Relaxed structures: In4Ga2N3As3

In In4Ga2N3As3, every Ga atom was replaced by B or Al. Each began in the structure of In4Ga2N3As3, and the atoms and the lattice relaxed within its symmetry.

In4B2N3As3 (P3m1), unstable to distortion according to a learned potential, relaxed in PBEsol (VASP):
{"group": "P3m1", "cell": {"a": 3.18, "c": 22.719}, "sites": [["As", "1a", 0, 0, 0.2325], ["As", "1a", 0, 0, 0.6243], ["As", "1c", "2/3", "1/3", 0.7488], ["B", "1a", 0, 0, 0.1404], ["B", "1c", "2/3", "1/3", 0.6589], ["In", "1a", 0, 0, 0.5075], ["In", "1a", 0, 0, 0.8869], ["In", "1c", "2/3", "1/3", 0.0241], ["In", "1c", "2/3", "1/3", 0.3696], ["N", "1a", 0, 0, 0.9819], ["N", "1c", "2/3", "1/3", 0.1205], ["N", "1c", "2/3", "1/3", 0.4647]]}

In4Al2N3As3 (P3m1), unstable to distortion according to a learned potential, relaxed in r2SCAN (VASP):
{"group": "P3m1", "cell": {"a": 3.775, "c": 19.119}, "sites": [["Al", "1a", 0, 0, 0.1437], ["Al", "1c", "2/3", "1/3", 0.6712], ["As", "1a", 0, 0, 0.2722], ["As", "1a", 0, 0, 0.6229], ["As", "1c", "2/3", "1/3", 0.799], ["In", "1a", 0, 0, 0.484], ["In", "1a", 0, 0, 0.8655], ["In", "1c", "2/3", "1/3", 0.0087], ["In", "1c", "2/3", "1/3", 0.3391], ["N", "1a", 0, 0, 0.9789], ["N", "1c", "2/3", "1/3", 0.1228], ["N", "1c", "2/3", "1/3", 0.452]]}

In4Al2N3As3 (P3m1), unstable to distortion according to a learned potential, relaxed in PBEsol (VASP):
{"group": "P3m1", "cell": {"a": 3.754, "c": 19.169}, "sites": [["Al", "1a", 0, 0, 0.1427], ["Al", "1c", "2/3", "1/3", 0.6712], ["As", "1a", 0, 0, 0.2716], ["As", "1a", 0, 0, 0.6215], ["As", "1c", "2/3", "1/3", 0.7992], ["In", "1a", 0, 0, 0.483], ["In", "1a", 0, 0, 0.8673], ["In", "1c", "2/3", "1/3", 0.0093], ["In", "1c", "2/3", "1/3", 0.3395], ["N", "1a", 0, 0, 0.9798], ["N", "1c", "2/3", "1/3", 0.1229], ["N", "1c", "2/3", "1/3", 0.4518]]}

In4Al2N3As3 (P3m1), held on the lattice of In4Ga2N3As3, relaxed in r2SCAN (VASP):
{"group": "P3m1", "cell": {"a": 3.793, "c": 19.172}, "sites": [["Al", "1a", 0, 0, 0.1438], ["Al", "1c", "2/3", "1/3", 0.6712], ["As", "1a", 0, 0, 0.2724], ["As", "1a", 0, 0, 0.6231], ["As", "1c", "2/3", "1/3", 0.7992], ["In", "1a", 0, 0, 0.4839], ["In", "1a", 0, 0, 0.8653], ["In", "1c", "2/3", "1/3", 0.0087], ["In", "1c", "2/3", "1/3", 0.339], ["N", "1a", 0, 0, 0.9787], ["N", "1c", "2/3", "1/3", 0.1226], ["N", "1c", "2/3", "1/3", 0.4519]]}

In4Al2N3As3 (P3m1), held on the lattice of In4Ga2N3As3, relaxed in PBEsol (VASP):
{"group": "P3m1", "cell": {"a": 3.773, "c": 19.184}, "sites": [["Al", "1a", 0, 0, 0.1427], ["Al", "1c", "2/3", "1/3", 0.6712], ["As", "1a", 0, 0, 0.2719], ["As", "1a", 0, 0, 0.6218], ["As", "1c", "2/3", "1/3", 0.7995], ["In", "1a", 0, 0, 0.4829], ["In", "1a", 0, 0, 0.8672], ["In", "1c", "2/3", "1/3", 0.0092], ["In", "1c", "2/3", "1/3", 0.3393], ["N", "1a", 0, 0, 0.9798], ["N", "1c", "2/3", "1/3", 0.1228], ["N", "1c", "2/3", "1/3", 0.4518]]}
